Relaxed structures: BaMnSb2

Hydrostatic pressure was applied to BaMnSb2. The atoms and the lattice relaxed at each pressure.

BaMnSb2 (I4/mmm), spin-polarized, unstable to distortion according to a learned potential, relaxed in PBE:
{"group": "I4/mmm", "cell": {"a": 4.46, "c": 24.535}, "sites": [["Ba", "4e", 0, 0, 0.1139], ["Mn", "4d", 0, 0.5, 0.25], ["Sb", "4c", 0, 0.5, 0], ["Sb", "4e", 0, 0, 0.3145]]}

BaMnSb2 (I4/mmm), at 0.5 GPa, spin-polarized, relaxed in PBE:
{"group": "I4/mmm", "cell": {"a": 4.443, "c": 24.406}, "sites": [["Ba", "4e", 0, 0, 0.1142], ["Mn", "4d", 0, 0.5, 0.25], ["Sb", "4c", 0, 0.5, 0], ["Sb", "4e", 0, 0, 0.3149]]}

BaMnSb2 (I4/mmm), at 1.5 GPa, spin-polarized, relaxed in PBE:
{"group": "I4/mmm", "cell": {"a": 4.414, "c": 24.145}, "sites": [["Ba", "4e", 0, 0, 0.1145], ["Mn", "4d", 0, 0.5, 0.25], ["Sb", "4c", 0, 0.5, 0], ["Sb", "4e", 0, 0, 0.3155]]}
